Relaxed structures: Al8P5Sb3

In Al8P5Sb3, one P atom in 20 (site 1 of 4) was replaced by Si, S or Ge. All runs used one cell of 64 atoms, in which the atoms and the lattice relaxed.

Al8P5Sb3 (Amm2), relaxed in LDA (CP2K):
{"group": "Amm2", "cell": {"a": 4.017, "b": 8.044, "c": 22.616}, "sites": [["Al", "2a", 0, 0, 0.2552], ["Al", "2a", 0, 0, 0.5014], ["Al", "2a", 0, 0, 0.7486], ["Al", "2a", 0, 0, 0.9882], ["Al", "4e", 0.5, 0.2326, 0.8661], ["Al", "4e", 0.5, 0.2437, 0.1375], ["P", "2b", 0.5, 0, 0.198], ["P", "2b", 0.5, 0, 0.6915], ["P", "2b", 0.5, 0, 0.9299], ["P", "4d", 0, 0.2422, 0.8088], ["Sb", "2b", 0.5, 0, 0.4306], ["Sb", "4d", 0, 0.2388, 0.0659]]}

Si substituting for P (site 1 of 4) in Al8P5Sb3 (Amm2), 1 in 20, relaxed in r2SCAN (our DFT code):
64
Lattice="8.0733 8.124 0 8.0736 -8.1243 0 -4.0367 -4.062 -11.5298" pbc="T T T"
Al 0.012 -4.061 -11.237
Al 4.025 -4.063 -11.237
Al 8.045 -4.063 -11.236
Al 4.065 4.063 -11.236
Sb 2.018 -8.122 -9.908
Sb 6.055 -8.124 -9.924
P -1.982 -4.061 -9.904
P 2.018 -4.062 -9.903
P 6.019 -4.063 -9.904
Si 10.092 -4.062 -9.933
Sb 2.019 -0.003 -9.908
Sb 6.055 0 -9.924
Al 2.018 -5.943 -8.438
Al 6.055 -5.945 -8.439
Al 10.092 -5.929 -8.414
Al -2.018 -2.179 -8.439
Al 2.019 -2.181 -8.438
Al 6.054 -2.181 -8.439
Al 10.091 -2.195 -8.414
Al 6.056 2.181 -8.439
P 8.057 -6.052 -7.101
P 4.037 -6.036 -7.117
P 0 -2.088 -7.117
P 4.038 -2.091 -7.116
P 8.056 -2.075 -7.101
P 12.127 -2.072 -7.101
P 4.054 2.075 -7.101
P 8.072 2.091 -7.116
Al 4.047 -8.123 -5.871
Al 8.064 -8.125 -5.871
Al 4.049 -0.001 -5.875
Al 8.061 0.001 -5.875
Al 8.062 -4.065 -5.757
Al 4.048 4.065 -5.757
Al 4.043 -4.065 -5.749
Al 8.067 4.065 -5.749
P 2.024 -0.001 -4.571
P 10.086 0.001 -4.571
P 6.055 -8.124 -4.545
P 10.092 -4.062 -4.453
P 6.055 0 -4.543
P 2.018 -4.062 -4.443
P 6.053 -4.064 -4.415
P 6.057 4.064 -4.415
Al 6.057 -6.142 -3.174
Al 2.023 -1.99 -3.205
Al 6.058 -1.987 -3.179
Al 10.087 -1.994 -3.211
Al 14.126 -1.982 -3.174
Al 2.023 1.994 -3.211
Al 6.053 1.987 -3.179
Al 10.087 1.99 -3.205
Sb 8.099 -6.196 -1.531
Sb 4.033 -1.937 -1.51
Sb 8.08 -1.939 -1.511
Sb 12.085 -1.928 -1.531
Sb 4.03 1.939 -1.511
Sb 8.077 1.937 -1.51
Sb 12.088 1.926 -1.531
Sb 8.095 6.198 -1.531
Al 4.044 -4.076 -0.052
Al 8.067 -4.076 -0.051
Al 12.117 -4.048 -0.051
Al 8.066 4.076 -0.052

Si substituting for P (site 1 of 4) in Al8P5Sb3 (Amm2), 1 in 20, relaxed in PBEsol (our DFT code):
64
Lattice="8.0518 8.1082 0 8.0521 -8.1085 0 -4.0259 -4.0541 -11.4947" pbc="T T T"
Al 0.014 -4.053 -11.197
Al 4.012 -4.055 -11.197
Al 8.018 -4.055 -11.194
Al 4.06 4.055 -11.194
Sb 2.013 -8.108 -9.872
Sb 6.039 -8.108 -9.893
P -1.975 -4.053 -9.872
P 2.013 -4.054 -9.87
P 6.001 -4.055 -9.872
Si 10.065 -4.054 -9.904
Sb 2.014 0 -9.872
Sb 6.039 0 -9.894
Al 2.013 -5.93 -8.409
Al 6.039 -5.933 -8.41
Al 10.066 -5.915 -8.383
Al -2.013 -2.175 -8.41
Al 2.014 -2.178 -8.409
Al 6.039 -2.178 -8.411
Al 10.064 -2.194 -8.383
Al 6.039 2.178 -8.411
P 4.027 -6.023 -7.094
P 8.036 -6.04 -7.078
P -0.001 -2.085 -7.094
P 4.028 -2.089 -7.093
P 8.035 -2.072 -7.077
P 12.094 -2.069 -7.078
P 4.043 2.072 -7.077
P 8.05 2.089 -7.093
Al 4.037 -8.106 -5.859
Al 8.041 -8.111 -5.859
Al 4.04 -0.002 -5.864
Al 8.038 0.002 -5.864
Al 4.034 -4.058 -5.727
Al 8.039 -4.058 -5.735
Al 4.039 4.058 -5.735
Al 8.044 4.058 -5.727
P 2.019 -0.001 -4.567
P 10.059 0.001 -4.567
P 6.039 -8.108 -4.537
P 6.039 0 -4.535
P 2.013 -4.054 -4.427
P 6.038 -4.057 -4.394
P 10.065 -4.054 -4.438
P 6.04 4.056 -4.394
Al 6.042 -6.135 -3.165
Al 2.018 -1.983 -3.202
Al 6.042 -1.979 -3.171
Al 10.06 -1.987 -3.209
Al 14.088 -1.973 -3.165
Al 2.018 1.987 -3.209
Al 6.036 1.979 -3.171
Al 10.06 1.983 -3.202
Sb 8.081 -6.195 -1.526
Sb 4.021 -1.926 -1.506
Sb 8.061 -1.928 -1.506
Sb 12.049 -1.914 -1.526
Sb 4.017 1.927 -1.506
Sb 8.056 1.925 -1.506
Sb 12.054 1.911 -1.526
Sb 8.076 6.197 -1.526
Al 4.036 -4.07 -0.06
Al 8.043 -4.07 -0.058
Al 12.087 -4.039 -0.058
Al 8.042 4.069 -0.06

Si substituting for P (site 1 of 4) in Al8P5Sb3 (Amm2), 1 in 20, relaxed in HSE06 (our DFT code):
64
Lattice="8.0633 8.1159 0 8.0641 -8.1167 0 -4.0317 -4.0579 -11.5201" pbc="T T T"
Al 0.012 -4.057 -11.229
Al 4.02 -4.059 -11.229
Al 8.034 -4.06 -11.227
Al 4.061 4.059 -11.227
Sb 2.016 -8.114 -9.899
Sb 6.048 -8.117 -9.916
P -1.979 -4.057 -9.897
P 2.016 -4.058 -9.895
P 6.011 -4.06 -9.897
Si 10.08 -4.059 -9.925
Sb 2.016 -0.002 -9.899
Sb 6.048 0 -9.916
Al 2.016 -5.938 -8.431
Al 6.048 -5.94 -8.432
Al 10.081 -5.924 -8.407
Al -2.016 -2.177 -8.432
Al 2.016 -2.179 -8.431
Al 6.047 -2.179 -8.433
Al 10.079 -2.193 -8.407
Al 6.048 2.179 -8.433
P 4.033 -6.031 -7.112
P 8.048 -6.047 -7.095
P -0.001 -2.086 -7.112
P 4.033 -2.089 -7.111
P 8.046 -2.073 -7.095
P 12.112 -2.07 -7.095
P 4.049 2.072 -7.095
P 8.062 2.088 -7.111
Al 4.042 -8.115 -5.866
Al 8.054 -8.118 -5.866
Al 4.045 -0.002 -5.87
Al 8.051 0.001 -5.87
Al 8.053 -4.062 -5.751
Al 4.043 4.061 -5.751
Al 4.038 -4.061 -5.744
Al 8.057 4.061 -5.744
P 2.022 -0.001 -4.566
P 10.074 0.001 -4.566
P 6.048 -8.117 -4.54
P 6.048 0 -4.537
P 2.016 -4.058 -4.438
P 6.046 -4.06 -4.409
P 10.08 -4.059 -4.447
P 6.049 4.06 -4.409
Al 6.05 -6.137 -3.17
Al 2.022 -1.988 -3.202
Al 6.051 -1.985 -3.175
Al 10.075 -1.992 -3.208
Al 14.11 -1.98 -3.17
Al 2.02 1.991 -3.208
Al 6.045 1.984 -3.175
Al 10.074 1.988 -3.202
Sb 8.09 -6.192 -1.529
Sb 4.029 -1.935 -1.508
Sb 8.071 -1.936 -1.508
Sb 12.07 -1.925 -1.529
Sb 4.024 1.935 -1.508
Sb 8.066 1.934 -1.508
Sb 12.072 1.922 -1.529
Sb 8.087 6.194 -1.529
Al 4.04 -4.073 -0.056
Al 8.057 -4.073 -0.055
Al 12.103 -4.045 -0.055
Al 8.056 4.073 -0.056

Si substituting for P (site 1 of 4) in Al8P5Sb3 (Amm2), 1 in 20, relaxed in LDA (CP2K):
64
Lattice="7.9924 8.043 0 7.993 -8.0435 0 -3.9962 -4.0215 -11.3994" pbc="T T T"
Al 0.012 -4.021 -11.114
Al 3.984 -4.023 -11.114
Al 7.965 -4.023 -11.11
Al 4.025 4.023 -11.11
Sb 1.998 -8.044 -9.796
Sb 5.995 -8.043 -9.817
P -1.963 -4.02 -9.797
P 1.998 -4.022 -9.794
P 5.96 -4.023 -9.797
Si 9.991 -4.022 -9.825
Sb 1.999 0.001 -9.796
Sb 5.995 0 -9.817
Al 1.998 -5.887 -8.347
Al 5.995 -5.889 -8.348
Al 9.992 -5.87 -8.321
Al -1.998 -2.155 -8.348
Al 1.999 -2.157 -8.347
Al 5.995 -2.157 -8.348
Al 9.99 -2.174 -8.321
Al 5.995 2.157 -8.348
P 3.998 -5.976 -7.039
P 7.978 -5.992 -7.023
P -0.001 -2.067 -7.039
P 3.998 -2.07 -7.038
P 7.977 -2.055 -7.022
P 12.004 -2.052 -7.023
P 4.012 2.054 -7.022
P 7.991 2.07 -7.038
Al 4.007 -8.041 -5.806
Al 7.983 -8.045 -5.806
Al 4.009 -0.002 -5.81
Al 7.98 0.002 -5.81
Al 4.003 -4.025 -5.682
Al 7.981 -4.025 -5.689
Al 4.008 4.025 -5.689
Al 7.986 4.025 -5.682
P 5.995 -8.043 -4.492
P 2.004 -0.001 -4.518
P 5.995 0 -4.49
P 9.985 0.001 -4.518
P 1.998 -4.022 -4.388
P 5.993 -4.024 -4.359
P 9.991 -4.022 -4.398
P 5.996 4.024 -4.359
Al 2.003 -1.97 -3.164
Al 9.987 -1.973 -3.17
Al 2.002 1.973 -3.17
Al 9.986 1.969 -3.164
Al 5.997 -6.083 -3.131
Al 5.998 -1.966 -3.137
Al 13.985 -1.961 -3.131
Al 5.991 1.966 -3.137
Sb 8.018 -6.139 -1.511
Sb 3.993 -1.917 -1.492
Sb 8 -1.919 -1.492
Sb 11.964 -1.905 -1.511
Sb 3.989 1.919 -1.492
Sb 7.996 1.916 -1.492
Sb 11.967 1.902 -1.511
Sb 8.015 6.14 -1.511
Al 4.006 -4.037 -0.054
Al 7.984 -4.037 -0.052
Al 11.998 -4.007 -0.052
Al 7.983 4.036 -0.054

S substituting for P (site 1 of 4) in Al8P5Sb3 (Amm2), 1 in 20, relaxed in r2SCAN (our DFT code):
64
Lattice="8.1239 8.1263 0 8.1242 -8.1267 0 -4.0619 -4.0632 -11.3982" pbc="T T T"
Al 8.046 -4.063 -11.156
Al 4.14 4.062 -11.156
Al 0.008 -4.064 -11.118
Al 4.054 -4.063 -11.118
Sb 2.03 -8.13 -9.824
Sb 6.093 -8.127 -9.804
P -2.023 -4.064 -9.785
P 2.031 -4.063 -9.793
P 6.085 -4.063 -9.785
S 10.155 -4.063 -9.78
Sb 2.032 0.003 -9.824
Sb 6.093 0 -9.803
Al 2.031 -5.951 -8.338
Al 6.087 -5.952 -8.339
Al 10.156 -5.996 -8.314
Al -2.025 -2.175 -8.339
Al 2.032 -2.176 -8.338
Al 6.087 -2.174 -8.337
Al 10.154 -2.131 -8.314
Al 6.099 2.174 -8.337
P 4.059 -6.03 -7.039
P 8.128 -6.015 -7.045
P 0.003 -2.097 -7.039
P 4.059 -2.096 -7.037
P 8.127 -2.111 -7.043
P 12.182 -2.112 -7.045
P 4.059 2.11 -7.043
P 8.127 2.095 -7.037
Al 4.052 -8.125 -5.822
Al 0.01 -0.001 -5.822
Al 4.055 -0.001 -5.816
Al 8.132 0.001 -5.816
Al 4.058 -4.063 -5.665
Al 8.129 -4.063 -5.651
Al 12.181 -4.064 -5.651
Al 8.128 4.063 -5.665
P 6.093 -8.127 -4.536
P 2.028 0.002 -4.515
P 6.093 0 -4.53
P 10.158 -0.002 -4.515
P 2.031 -4.063 -4.362
P 6.092 -4.064 -4.371
P 10.155 -4.063 -4.352
P 6.094 4.064 -4.371
Al 6.091 -6.152 -3.163
Al 6.091 -1.979 -3.153
Al 14.219 -1.975 -3.163
Al 6.095 1.978 -3.153
Al 2.033 -1.976 -3.147
Al 10.153 -1.974 -3.14
Al 2.033 1.973 -3.14
Al 10.153 1.976 -3.147
Sb 8.111 -6.177 -1.502
Sb 4.063 -1.935 -1.507
Sb 8.12 -1.934 -1.506
Sb 12.199 -1.95 -1.502
Sb 4.066 1.934 -1.506
Sb 8.123 1.935 -1.507
Sb 12.195 1.95 -1.503
Sb 8.114 6.176 -1.503
Al 4.052 -4.053 -0.028
Al 8.133 -4.053 -0.028
Al 4.053 4.053 -0.028
Al 8.134 4.053 -0.028

S substituting for P (site 1 of 4) in Al8P5Sb3 (Amm2), 1 in 20, relaxed in PBEsol (our DFT code):
64
Lattice="8.1079 8.1085 0 8.1085 -8.1091 0 -4.054 -4.0543 -11.3565" pbc="T T T"
Al 0.007 -4.055 -11.068
Al 4.048 -4.054 -11.068
Al 8.039 -4.054 -11.103
Al 4.123 4.053 -11.103
Sb 2.027 -8.11 -9.789
Sb 6.081 -8.109 -9.764
P 2.027 -4.054 -9.756
Sb 2.028 0.001 -9.789
Sb 6.081 0 -9.763
P -2.02 -4.055 -9.747
P 6.075 -4.054 -9.747
S 10.135 -4.055 -9.747
Al 10.136 -5.981 -8.283
Al 2.027 -5.936 -8.303
Al 6.075 -5.937 -8.303
Al -2.021 -2.172 -8.303
Al 2.028 -2.173 -8.303
Al 6.075 -2.171 -8.301
Al 10.135 -2.129 -8.283
Al 6.088 2.171 -8.301
P 4.051 -6.014 -7.011
P 8.112 -5.997 -7.017
P 0.003 -2.095 -7.011
P 4.051 -2.093 -7.009
P 8.111 -2.11 -7.015
P 12.159 -2.112 -7.017
P 4.051 2.109 -7.015
P 8.112 2.093 -7.009
Al 4.044 -8.109 -5.812
Al 0.011 0 -5.812
Al 4.045 0 -5.805
Al 8.117 -0.001 -5.805
Al 4.049 -4.054 -5.636
Al 8.115 -4.054 -5.621
Al 12.156 -4.056 -5.621
Al 8.113 4.053 -5.636
P 6.081 -8.109 -4.534
P 2.024 0.003 -4.51
P 6.081 0 -4.527
P 10.139 -0.003 -4.51
P 2.027 -4.054 -4.337
P 6.08 -4.054 -4.349
P 10.135 -4.055 -4.326
P 6.083 4.054 -4.349
Al 6.079 -6.144 -3.159
Al 14.192 -1.965 -3.159
Al 2.029 -1.965 -3.138
Al 6.079 -1.968 -3.147
Al 10.134 -1.963 -3.13
Al 2.028 1.963 -3.13
Al 6.083 1.968 -3.147
Al 10.134 1.965 -3.138
Sb 8.093 -6.172 -1.498
Sb 4.056 -1.921 -1.503
Sb 8.103 -1.92 -1.502
Sb 12.178 -1.938 -1.498
Sb 4.059 1.92 -1.502
Sb 8.107 1.92 -1.503
Sb 12.174 1.938 -1.499
Sb 8.097 6.17 -1.499
Al 4.042 -4.043 -0.035
Al 8.119 -4.043 -0.035
Al 4.044 4.042 -0.035
Al 8.12 4.042 -0.035

S substituting for P (site 1 of 4) in Al8P5Sb3 (Amm2), 1 in 20, relaxed in HSE06 (our DFT code):
64
Lattice="8.1132 8.1174 0 8.1154 -8.1196 0 -4.0566 -4.0587 -11.387" pbc="T T T"
Al 0.008 -4.06 -11.108
Al 4.05 -4.059 -11.108
Al 8.038 -4.06 -11.146
Al 4.133 4.058 -11.146
Sb 2.029 -8.121 -9.817
Sb 6.087 -8.119 -9.796
P -2.021 -4.06 -9.776
P 2.029 -4.06 -9.783
P 6.079 -4.059 -9.776
S 10.143 -4.061 -9.773
Sb 2.029 0.002 -9.817
Sb 6.086 -0.001 -9.795
Al 10.144 -5.992 -8.308
Al 2.029 -5.946 -8.331
Al 6.08 -5.947 -8.331
Al -2.022 -2.172 -8.331
Al 2.029 -2.173 -8.331
Al 6.08 -2.172 -8.33
Al 10.142 -2.129 -8.308
Al 6.092 2.17 -8.33
P 4.055 -6.024 -7.032
P 8.119 -6.01 -7.038
P 0.003 -2.095 -7.032
P 4.055 -2.094 -7.031
P 8.118 -2.11 -7.036
P 12.168 -2.112 -7.038
P 4.054 2.108 -7.036
P 8.117 2.092 -7.031
Al 4.048 -8.118 -5.817
Al 0.01 -0.001 -5.817
Al 4.049 -0.001 -5.812
Al 8.122 0 -5.812
Al 4.054 -4.059 -5.657
Al 8.117 4.058 -5.657
Al 8.119 -4.06 -5.643
Al 12.167 -4.061 -5.643
P 6.087 -8.119 -4.531
P 2.026 0.002 -4.51
P 6.086 -0.001 -4.525
P 10.146 -0.004 -4.51
P 2.029 -4.06 -4.355
P 6.085 -4.06 -4.364
P 6.086 4.059 -4.364
P 10.143 -4.061 -4.345
Al 6.085 -6.147 -3.16
Al 14.202 -1.974 -3.16
Al 2.031 -1.973 -3.142
Al 6.084 -1.976 -3.149
Al 10.141 -1.972 -3.135
Al 2.03 1.97 -3.135
Al 6.087 1.974 -3.149
Al 10.14 1.971 -3.142
Sb 8.102 -6.172 -1.5
Sb 4.058 -1.932 -1.505
Sb 8.11 -1.932 -1.504
Sb 12.185 -1.949 -1.5
Sb 4.061 1.93 -1.504
Sb 8.113 1.93 -1.505
Sb 12.181 1.947 -1.501
Sb 8.104 6.169 -1.501
Al 4.048 -4.049 -0.029
Al 8.124 -4.049 -0.029
Al 4.048 4.048 -0.029
Al 8.124 4.047 -0.029

S substituting for P (site 1 of 4) in Al8P5Sb3 (Amm2), 1 in 20, relaxed in LDA (CP2K):
64
Lattice="8.0465 8.045 0 8.0471 -8.0456 0 -4.0232 -4.0225 -11.2647" pbc="T T T"
Al 0.006 -4.023 -10.991
Al 4.017 -4.022 -10.991
Al 7.978 -4.022 -11.024
Al 4.092 4.022 -11.024
Sb 2.011 -8.047 -9.716
Sb 6.035 -8.046 -9.693
P -2.005 -4.023 -9.673
P 2.012 -4.023 -9.682
P 6.028 -4.022 -9.673
S 10.059 -4.023 -9.673
Sb 2.012 0.001 -9.716
Sb 6.035 0 -9.692
Al 2.011 -5.893 -8.244
Al 6.029 -5.895 -8.244
Al 10.059 -5.939 -8.222
Al -2.005 -2.151 -8.244
Al 2.012 -2.152 -8.244
Al 6.029 -2.15 -8.242
Al 10.058 -2.107 -8.222
Al 6.041 2.15 -8.242
P 4.02 -5.969 -6.957
P 8.05 -5.953 -6.963
P 0.003 -2.077 -6.957
P 4.02 -2.075 -6.956
P 8.049 -2.091 -6.961
P 12.067 -2.093 -6.963
P 4.021 2.091 -6.961
P 8.05 2.075 -6.956
Al 4.013 -8.045 -5.758
Al 0.01 0 -5.758
Al 4.015 0 -5.752
Al 8.055 0 -5.752
Al 4.019 -4.022 -5.593
Al 8.053 -4.022 -5.579
Al 12.064 -4.024 -5.579
Al 8.051 4.022 -5.593
P 6.035 -8.046 -4.486
P 2.009 0.002 -4.463
P 6.035 0 -4.479
P 10.061 -0.003 -4.463
P 2.012 -4.023 -4.302
P 6.034 -4.023 -4.314
P 10.059 -4.023 -4.291
P 6.037 4.023 -4.314
Al 6.033 -6.093 -3.122
Al 2.014 -1.953 -3.102
Al 6.033 -1.956 -3.111
Al 10.057 -1.951 -3.095
Al 14.084 -1.953 -3.122
Al 2.013 1.951 -3.095
Al 6.037 1.956 -3.111
Al 10.057 1.953 -3.102
Sb 8.032 -6.117 -1.483
Sb 4.025 -1.913 -1.489
Sb 8.042 -1.913 -1.488
Sb 12.085 -1.929 -1.483
Sb 4.028 1.912 -1.488
Sb 8.045 1.913 -1.489
Sb 12.081 1.929 -1.484
Sb 8.036 6.115 -1.484
Al 4.012 -4.012 -0.031
Al 8.056 -4.012 -0.031
Al 4.014 4.012 -0.031
Al 8.058 4.011 -0.031

Ge substituting for P (site 1 of 4) in Al8P5Sb3 (Amm2), 1 in 20, relaxed in r2SCAN (our DFT code):
64
Lattice="8.0747 8.1265 0 8.0749 -8.1267 0 -4.0373 -4.0632 -11.5325" pbc="T T T"
Al 0.013 -4.063 -11.241
Al 4.024 -4.064 -11.241
Al 8.036 -4.064 -11.248
Al 4.076 4.064 -11.248
Sb 2.018 -8.121 -9.911
Sb 6.056 -8.127 -9.926
P -1.98 -4.062 -9.906
P 2.019 -4.063 -9.905
P 6.018 -4.064 -9.906
Ge 10.094 -4.063 -9.938
Sb 2.019 -0.006 -9.911
Sb 6.056 0 -9.926
Al 2.018 -5.944 -8.439
Al 6.056 -5.947 -8.441
Al 10.094 -5.943 -8.408
Al -2.018 -2.179 -8.441
Al 2.019 -2.183 -8.439
Al 6.055 -2.182 -8.442
Al 10.093 -2.184 -8.408
Al 6.057 2.181 -8.442
P 8.057 -6.056 -7.101
P 4.038 -6.038 -7.119
P -0.001 -2.088 -7.119
P 4.039 -2.092 -7.118
P 8.056 -2.074 -7.1
P 12.13 -2.071 -7.101
P 4.056 2.074 -7.1
P 8.073 2.091 -7.118
Al 4.048 -8.124 -5.87
Al 8.064 -8.129 -5.87
Al 4.051 -0.002 -5.875
Al 8.061 0.002 -5.875
Al 4.044 -4.066 -5.751
Al 8.063 -4.067 -5.758
Al 4.049 4.066 -5.758
Al 8.068 4.066 -5.751
P 2.025 -0.002 -4.572
P 10.087 0.001 -4.572
P 6.056 -8.127 -4.544
P 10.094 -4.063 -4.455
P 6.056 0 -4.541
P 2.019 -4.063 -4.446
P 6.054 -4.065 -4.416
P 6.058 4.065 -4.416
Al 6.059 -6.144 -3.174
Al 2.025 -1.992 -3.208
Al 6.059 -1.988 -3.179
Al 10.088 -1.995 -3.214
Al 14.128 -1.983 -3.174
Al 2.024 1.995 -3.214
Al 6.053 1.988 -3.179
Al 10.088 1.992 -3.208
Sb 8.102 -6.195 -1.534
Sb 4.034 -1.938 -1.51
Sb 8.082 -1.94 -1.511
Sb 12.085 -1.932 -1.534
Sb 4.03 1.94 -1.511
Sb 8.078 1.938 -1.51
Sb 12.088 1.929 -1.534
Sb 8.099 6.197 -1.534
Al 4.044 -4.077 -0.052
Al 8.069 -4.077 -0.05
Al 12.119 -4.05 -0.05
Al 8.068 4.077 -0.052

Ge substituting for P (site 1 of 4) in Al8P5Sb3 (Amm2), 1 in 20, relaxed in PBEsol (our DFT code):
64
Lattice="8.0552 8.1095 0 8.0556 -8.1099 0 -4.0276 -4.0548 -11.4978" pbc="T T T"
Al 0.016 -4.054 -11.2
Al 4.012 -4.056 -11.2
Al 8.009 -4.056 -11.208
Al 4.074 4.056 -11.208
Sb 2.013 -8.106 -9.876
Sb 6.042 -8.11 -9.896
P -1.973 -4.054 -9.874
P 2.014 -4.055 -9.873
P 6 -4.056 -9.874
Ge 10.069 -4.055 -9.911
Sb 2.014 -0.004 -9.876
Sb 6.042 0 -9.896
Al 2.013 -5.93 -8.41
Al 6.041 -5.935 -8.413
Al 10.07 -5.929 -8.376
Al -2.013 -2.175 -8.413
Al 2.015 -2.18 -8.41
Al 6.041 -2.178 -8.414
Al 10.068 -2.181 -8.376
Al 6.042 2.177 -8.414
P 4.029 -6.025 -7.096
P 8.037 -6.043 -7.077
P -0.001 -2.085 -7.096
P 4.03 -2.089 -7.094
P 8.036 -2.071 -7.076
P 12.102 -2.067 -7.077
P 4.047 2.07 -7.076
P 8.053 2.089 -7.094
Al 4.04 -8.106 -5.858
Al 8.044 -8.114 -5.858
Al 4.043 -0.004 -5.863
Al 8.04 0.004 -5.863
Al 4.037 -4.059 -5.729
Al 8.042 -4.059 -5.736
Al 4.041 4.059 -5.736
Al 8.046 4.059 -5.729
P 2.02 -0.002 -4.568
P 10.063 0.001 -4.568
P 6.042 -8.11 -4.536
P 6.042 0 -4.533
P 2.014 -4.055 -4.432
P 6.04 -4.057 -4.395
P 10.069 -4.055 -4.443
P 6.043 4.057 -4.395
Al 6.045 -6.136 -3.165
Al 2.021 -1.985 -3.205
Al 6.045 -1.98 -3.17
Al 10.062 -1.988 -3.212
Al 14.093 -1.974 -3.165
Al 2.021 1.988 -3.212
Al 6.038 1.98 -3.17
Al 10.062 1.985 -3.205
Sb 8.087 -6.192 -1.531
Sb 4.023 -1.926 -1.506
Sb 8.065 -1.929 -1.506
Sb 12.052 -1.918 -1.531
Sb 4.018 1.928 -1.506
Sb 8.06 1.926 -1.506
Sb 12.057 1.915 -1.531
Sb 8.082 6.194 -1.531
Al 4.037 -4.07 -0.058
Al 8.047 -4.07 -0.056
Al 12.091 -4.04 -0.056
Al 8.047 4.07 -0.058

Ge substituting for P (site 1 of 4) in Al8P5Sb3 (Amm2), 1 in 20, relaxed in HSE06 (our DFT code):
64
Lattice="8.0661 8.1188 0 8.0664 -8.1192 0 -4.033 -4.0594 -11.5239" pbc="T T T"
Al 0.015 -4.059 -11.233
Al 4.019 -4.06 -11.233
Al 8.021 -4.061 -11.243
Al 4.078 4.061 -11.243
Sb 2.016 -8.113 -9.903
Sb 6.05 -8.119 -9.92
P -1.976 -4.058 -9.9
P 2.017 -4.06 -9.898
P 6.009 -4.061 -9.9
Ge 10.083 -4.06 -9.933
Sb 2.017 -0.006 -9.903
Sb 6.05 0 -9.92
Al 2.017 -5.938 -8.433
Al 6.05 -5.943 -8.436
Al 10.084 -5.941 -8.398
Al -2.016 -2.177 -8.436
Al 2.017 -2.181 -8.433
Al 6.049 -2.179 -8.437
Al 10.082 -2.179 -8.398
Al 6.051 2.179 -8.437
P 8.048 -6.052 -7.095
P 4.035 -6.033 -7.114
P -0.001 -2.086 -7.114
P 4.035 -2.09 -7.113
P 8.046 -2.071 -7.094
P 12.118 -2.068 -7.095
P 4.053 2.071 -7.094
P 8.065 2.089 -7.113
Al 4.044 -8.116 -5.865
Al 8.056 -8.123 -5.865
Al 4.048 -0.003 -5.87
Al 8.052 0.003 -5.87
Al 8.055 -4.063 -5.753
Al 4.045 4.063 -5.753
Al 4.041 -4.063 -5.747
Al 8.059 4.063 -5.747
P 2.023 -0.002 -4.567
P 10.076 0.002 -4.567
P 6.05 -8.119 -4.539
P 10.083 -4.06 -4.451
P 6.05 0 -4.535
P 2.017 -4.06 -4.443
P 6.048 -4.061 -4.411
P 6.051 4.061 -4.411
Al 6.052 -6.139 -3.17
Al 2.024 -1.991 -3.205
Al 6.053 -1.986 -3.175
Al 10.077 -1.993 -3.211
Al 14.114 -1.98 -3.17
Al 2.023 1.993 -3.211
Al 6.046 1.986 -3.175
Al 10.075 1.99 -3.205
Sb 8.095 -6.19 -1.533
Sb 4.031 -1.936 -1.508
Sb 8.074 -1.937 -1.508
Sb 12.071 -1.929 -1.533
Sb 4.025 1.936 -1.508
Sb 8.069 1.936 -1.508
Sb 12.073 1.926 -1.533
Sb 8.092 6.193 -1.533
Al 4.04 -4.075 -0.055
Al 8.06 -4.073 -0.054
Al 12.106 -4.046 -0.054
Al 8.059 4.074 -0.055

Ge substituting for P (site 1 of 4) in Al8P5Sb3 (Amm2), 1 in 20, relaxed in LDA (CP2K):
64
Lattice="7.9952 8.0469 0 7.9956 -8.0473 0 -3.9976 -4.0234 -11.3991" pbc="T T T"
Al 0.014 -4.023 -11.115
Al 3.984 -4.024 -11.115
Al 7.957 -4.025 -11.119
Al 4.036 4.025 -11.119
Sb 1.998 -8.044 -9.797
Sb 5.997 -8.047 -9.816
P -1.961 -4.022 -9.797
P 1.999 -4.024 -9.794
P 5.959 -4.025 -9.797
Ge 9.994 -4.024 -9.827
Sb 1.999 -0.003 -9.797
Sb 5.997 0 -9.816
Al 1.998 -5.888 -8.346
Al 5.997 -5.892 -8.348
Al 9.995 -5.883 -8.315
Al -1.999 -2.155 -8.348
Al 2 -2.159 -8.346
Al 5.996 -2.158 -8.348
Al 9.994 -2.164 -8.315
Al 5.997 2.157 -8.348
P 3.999 -5.979 -7.038
P 7.979 -5.997 -7.021
P -0.001 -2.068 -7.038
P 4 -2.072 -7.037
P 7.978 -2.054 -7.02
P 12.01 -2.051 -7.021
P 4.015 2.054 -7.02
P 7.993 2.071 -7.037
Al 7.984 -8.05 -5.804
Al 4.009 -8.044 -5.804
Al 4.012 -0.003 -5.808
Al 7.981 0.003 -5.808
Al 4.005 -4.027 -5.682
Al 7.983 -4.027 -5.689
Al 4.01 4.027 -5.689
Al 7.988 4.027 -5.682
P 5.997 -8.047 -4.489
P 2.005 -0.001 -4.518
P 5.997 0 -4.486
P 9.988 0.001 -4.518
P 1.999 -4.024 -4.391
P 5.995 -4.026 -4.358
P 9.994 -4.024 -4.4
P 5.998 4.026 -4.358
Al 2.005 -1.972 -3.165
Al 9.989 -1.975 -3.172
Al 2.004 1.975 -3.172
Al 9.989 1.972 -3.165
Al 6 -6.086 -3.129
Al 6 -1.967 -3.135
Al 13.989 -1.961 -3.129
Al 5.993 1.967 -3.135
Sb 8.024 -6.138 -1.513
Sb 3.994 -1.918 -1.491
Sb 8.004 -1.92 -1.491
Sb 11.965 -1.909 -1.513
Sb 3.989 1.92 -1.491
Sb 7.999 1.918 -1.491
Sb 11.969 1.906 -1.513
Sb 8.02 6.14 -1.513
Al 4.006 -4.038 -0.054
Al 7.988 -4.038 -0.052
Al 12.001 -4.01 -0.052
Al 7.987 4.038 -0.054
